Pb2CaNSb (P4/mmm)

This crystal was built from Sr2CaNAs (P4/mmm) by replacing Sr by Pb, then replacing As by Sb.

VASP relaxed the cell in r2SCAN, with PBE PAW potentials (N, Ca_sv, Sb, Pb_d), a 520 eV cutoff, Gaussian smearing of 0.1 eV. A copy was also relaxed with PBEsol (GPAW), the machine-learned potential PET-OMat-S and BEEF-vdW (VASP).

Computing times, on virtual CPUs of a shared Intel Xeon server
Method | k-points | One run
r2SCAN (VASP) | 8×8×8 | not given
r2SCAN (GPAW) | 8×8×8 | 6 min on 6 CPUs
PBEsol (GPAW) | 8×8×8 | 2.9 min on 4 CPUs
BEEF-vdW (VASP) | 8×8×8 | not given
PET-OMat-S | n/a | under 1 s on 1 CPU
One run is the wall time to compute the 5-atom cell from scratch, at fixed geometry with those k-points, plus any analysis of its bands, orbitals and charges, which differs between methods.

A machine-learned potential finds that this structure, once disturbed, distorts and gains at least 62 meV per atom. BEEF-vdW is a GGA with nonlocal correlation for dispersion forces, fitted with surface chemistry in mind. The density of states is a broadened average over interpolated bands, and can be 20% or more from the value at the Fermi level itself.

Formation energy (eV/atom): r2SCAN gives −0.198, PBEsol gives −0.154, PET-OMat-S gives −0.143, BEEF-vdW gives −0.111
Volume per atom (Å³): r2SCAN gives 24.81, PBEsol gives 23.86, PET-OMat-S gives 25.35, BEEF-vdW gives 25.96
Bulk modulus (GPa): PET-OMat-S gives 55
Density of states at E_F (states/eV per atom): r2SCAN gives 0.34, PBEsol gives 0.38, BEEF-vdW gives 0.35

It has no band gap in r2SCAN, and the states at the Fermi level are mainly N p and Pb p. The hybrid HSE06 in the program VASP has no result, as it failed a test of convergence.

At 0 K, PET-OMat-S finds it unstable, with imaginary vibration at the zone centre (down to 209i cm⁻¹).

data_Pb2CaNSb
_symmetry_space_group_name_H-M 'P4/mmm'
_symmetry_Int_Tables_number 123
_cell_length_a 5.098
_cell_length_b 5.098
_cell_length_c 4.773
_cell_angle_alpha 90
_cell_angle_beta 90
_cell_angle_gamma 90
loop_
_atom_site_label
_atom_site_fract_x
_atom_site_fract_y
_atom_site_fract_z
N1 0 0 0.5
Ca1 0 0 0
Sb1 0.5 0.5 0
Pb1 0 0.5 0.5